Relaxed structures: MgCd2S2Te

In MgCd2S2Te, a fraction x of the S atoms was replaced by Se. Every composition used one cell of 12 atoms with 4 of these sites, and the atoms and the lattice relaxed.

MgCd2S2Te (Imm2), relaxed in PBEsol (our DFT code):
{"group": "Imm2", "cell": {"a": 4.247, "b": 12.721, "c": 5.985}, "sites": [["Cd", "4d", 0, 0.3219, 0.9804], ["Mg", "2a", 0, 0, 0.0446], ["S", "4d", 0, 0.1675, 0.2459], ["Te", "2b", 0, 0.5, 0.2528]]}

MgCd2S2Te (Imm2), relaxed in r2SCAN (our DFT code):
{"group": "Imm2", "cell": {"a": 4.289, "b": 12.781, "c": 6.037}, "sites": [["Cd", "4d", 0, 0.178, 0.0196], ["Mg", "2b", 0, 0.5, 0.9569], ["S", "4d", 0, 0.3337, 0.7549], ["Te", "2a", 0, 0, 0.7442]]}

MgCd2S2Te (Imm2), relaxed in LDA (SIESTA):
{"group": "Imm2", "cell": {"a": 4.221, "b": 12.655, "c": 5.924}, "sites": [["Cd", "4d", 0, 0.3211, 0.0198], ["Mg", "2a", 0, 0, 0.9557], ["S", "4d", 0, 0.1678, 0.753], ["Te", "2b", 0, 0.5, 0.7486]]}

Mg2Cd4SeS3Te2 (P1), relaxed in r2SCAN (our DFT code):
12
Lattice="4.3195 0.0026 -6.0814 4.3193 -0.0023 6.0812 -2.1598 -6.4395 -3.038" pbc="T T T"
Mg 4.317 -6.354 -5.869
S 4.315 -4.284 -4.581
Te 4.31 -0.004 -4.522
Cd 2.159 -4.147 -3.159
Mg 2.161 -0.008 -2.78
S 2.163 -2.144 -1.557
Te 2.168 -6.424 -1.485
Se 6.478 -2.138 -1.55
Cd 0.061 -2.291 -0.083
Cd 4.261 -2.301 -0.069
S 4.324 -4.324 1.494
Cd 2.16 -4.216 2.893

MgCd2SeSTe (Cm), relaxed in PBEsol (our DFT code):
{"group": "Cm", "cell": {"a": 14.274, "b": 4.31, "c": 6.078, "beta": 115.16}, "sites": [["Cd", "2a", 0.1787, 0, 0.1731], ["Cd", "2a", 0.3273, 0.5, 0.8025], ["Mg", "2a", 0.4938, 0, 0.529], ["S", "2a", 0.3335, 0, 0.5817], ["Se", "2a", 0.1673, 0.5, 0.9114], ["Te", "2a", 0.4994, 0.5, 0.2523]]}

MgCd2SeSTe (Cm), relaxed in r2SCAN (our DFT code):
{"group": "Cm", "cell": {"a": 14.35, "b": 4.349, "c": 6.125, "beta": 115.18}, "sites": [["Cd", "2a", 0.1728, 0, 0.1975], ["Cd", "2a", 0.3215, 0.5, 0.8272], ["Mg", "2a", 0.0058, 0.5, 0.4716], ["S", "2a", 0.1653, 0.5, 0.4185], ["Se", "2a", 0.3337, 0, 0.0901], ["Te", "2a", 0.0008, 0, 0.745]]}

MgCd2SeSTe (started in Cm), relaxed in LDA (SIESTA):
12
Lattice="4.2807 0.0043 -6.0232 4.2808 -0.0044 6.0233 -2.1404 -6.4226 -3.007" pbc="T T T"
Te 2.14 -6.413 -7.516
Mg 0 -6.339 -5.811
Mg 4.28 -6.339 -5.811
S 4.281 -4.277 -4.516
Cd 2.14 -4.199 -3.16
Te 2.14 -6.417 -1.493
Se 2.141 -2.147 -1.537
Se 6.421 -2.147 -1.537
Cd 0 -2.308 -0.028
Cd 4.281 -2.308 -0.028
S 4.281 -4.282 1.507
Cd 2.14 -4.203 2.864

Mg2Cd4Se3STe2 (P1), relaxed in r2SCAN (our DFT code):
12
Lattice="4.381 0.0023 -6.1731 4.3809 -0.0025 6.173 -2.1903 -6.5388 -3.0839" pbc="T T T"
Mg 4.382 -6.454 -5.962
S 4.383 -4.373 -4.657
Te 4.389 -0.005 -4.596
Cd 2.253 -4.279 -3.203
Mg 2.189 -0.006 -2.926
Se 2.184 -2.187 -1.572
Se 6.577 -2.153 -1.579
Te 2.182 -6.521 -1.5
Cd 4.382 -2.266 -0.068
Cd -0.001 -2.334 -0.037
Se 4.38 -4.379 1.527
Cd 2.13 -4.275 2.982

MgCd2Se2Te (Imm2), relaxed in PBEsol (our DFT code):
{"group": "Imm2", "cell": {"a": 4.375, "b": 13.108, "c": 6.174}, "sites": [["Cd", "4d", 0, 0.3267, 0.9886], ["Mg", "2a", 0, 0, 0.0262], ["Se", "4d", 0, 0.1665, 0.2466], ["Te", "2b", 0, 0.5, 0.2533]]}

MgCd2Se2Te (started in Imm2), relaxed in LDA (SIESTA):
{"group": "Cm", "cell": {"a": 7.507, "b": 13.036, "c": 4.345, "beta": 125.36}, "sites": [["Cd", "4b", 0.0109, 0.1737, 0.0109], ["Mg", "2a", 0.4747, 0, 0.9746], ["Se", "4b", 0.2527, 0.1665, 0.7528], ["Te", "2a", 0.2481, 0.5, 0.748]]}
